Relaxed structures: Pb2TiNbO6

Hydrostatic pressure was applied to Pb2TiNbO6. The atoms and the lattice relaxed at each pressure.

Pb2TiNbO6 (P4/mmm), at 5 GPa, relaxed in PBE (Quantum ESPRESSO):
{"group": "P4/mmm", "cell": {"a": 5.636, "c": 4.007}, "sites": [["Nb", "1a", 0, 0, 0], ["O", "1b", 0, 0, 0.5], ["O", "1d", 0.5, 0.5, 0.5], ["O", "4j", 0.2512, 0.2512, 0], ["Pb", "2e", 0, 0.5, 0.5], ["Ti", "1c", 0.5, 0.5, 0]]}

Pb2TiNbO6 (P4/mmm), at 10 GPa, relaxed in PBE (Quantum ESPRESSO):
{"group": "P4/mmm", "cell": {"a": 5.59, "c": 3.975}, "sites": [["Nb", "1a", 0, 0, 0], ["O", "1b", 0, 0, 0.5], ["O", "1d", 0.5, 0.5, 0.5], ["O", "4j", 0.2516, 0.2516, 0], ["Pb", "2e", 0, 0.5, 0.5], ["Ti", "1c", 0.5, 0.5, 0]]}

Pb2TiNbO6 (P4/mmm), at 15 GPa, relaxed in PBE (Quantum ESPRESSO):
{"group": "P4/mmm", "cell": {"a": 5.549, "c": 3.946}, "sites": [["Nb", "1a", 0, 0, 0], ["O", "1b", 0, 0, 0.5], ["O", "1d", 0.5, 0.5, 0.5], ["O", "4j", 0.2519, 0.2519, 0], ["Pb", "2e", 0, 0.5, 0.5], ["Ti", "1c", 0.5, 0.5, 0]]}

Pb2TiNbO6 (P4/mmm), at 20 GPa, relaxed in PBE (Quantum ESPRESSO):
{"group": "P4/mmm", "cell": {"a": 5.512, "c": 3.919}, "sites": [["Nb", "1a", 0, 0, 0], ["O", "1b", 0, 0, 0.5], ["O", "1d", 0.5, 0.5, 0.5], ["O", "4j", 0.2522, 0.2522, 0], ["Pb", "2e", 0, 0.5, 0.5], ["Ti", "1c", 0.5, 0.5, 0]]}
